Relaxed structures: AlCu

Films of AlCu with (11-20) faces were cut to different thicknesses. Each has the bulk's composition, and bare surfaces. The in-plane lattice was held at the bulk's, and all atoms relaxed.

The (11-20) surface of AlCu (P-6m2), 4.1 Å film, relaxed in PBEsol (VASP):
6
Lattice="4.0386 0 0 0 4.7683 0 0 0 15.7608" pbc="T T F"
Al 0 2.304 6.446
Cu 2.019 0.904 6.688
Cu 2.019 3.228 7.88
Al 0 4.662 7.88
Cu 2.019 0.904 9.073
Al 0 2.304 9.315

The (11-20) surface of AlCu (P-6m2), 6.9 Å film, relaxed in PBEsol (VASP):
10
Lattice="4.0386 0 0 0 4.7683 0 0 0 18.5216" pbc="T T F"
Al 0 2.324 6.449
Cu 2.019 0.956 6.826
Al 0 4.686 7.779
Cu 2.019 3.23 7.861
Cu 2.019 0.732 9.261
Al 0 2.307 9.261
Cu 2.019 3.23 10.661
Al 0 4.686 10.743
Cu 2.019 0.956 11.695
Al 0 2.324 12.073

The (11-20) surface of AlCu (P-6m2), 9.7 Å film, relaxed in PBEsol (VASP):
14
Lattice="4.0386 0 0 0 4.7683 0 0 0 21.2823" pbc="T T F"
Al 0 2.361 6.467
Cu 2.019 1.033 6.933
Al 0 4.713 7.76
Cu 2.019 3.297 7.871
Al 0 2.304 9.215
Cu 2.019 0.708 9.372
Cu 2.019 3.081 10.641
Al 0 4.643 10.641
Cu 2.019 0.708 11.91
Al 0 2.304 12.067
Cu 2.019 3.297 13.412
Al 0 4.713 13.522
Cu 2.019 1.033 14.35
Al 0 2.361 14.816

The (11-20) surface of AlCu (P-6m2), 12.4 Å film, relaxed in PBEsol (VASP):
18
Lattice="4.0386 0 0 0 4.7683 0 0 0 24.0431" pbc="T T F"
Al 0 2.406 6.429
Cu 2.019 1.064 6.914
Al 0 4.747 7.739
Cu 2.019 3.327 7.876
Al 0 2.327 9.192
Cu 2.019 0.735 9.371
Al 0 4.674 10.621
Cu 2.019 3.082 10.673
Cu 2.019 0.681 12.022
Al 0 2.276 12.022
Cu 2.019 3.082 13.37
Al 0 4.674 13.422
Cu 2.019 0.735 14.672
Al 0 2.327 14.851
Cu 2.019 3.327 16.167
Al 0 4.747 16.304
Cu 2.019 1.064 17.129
Al 0 2.406 17.614
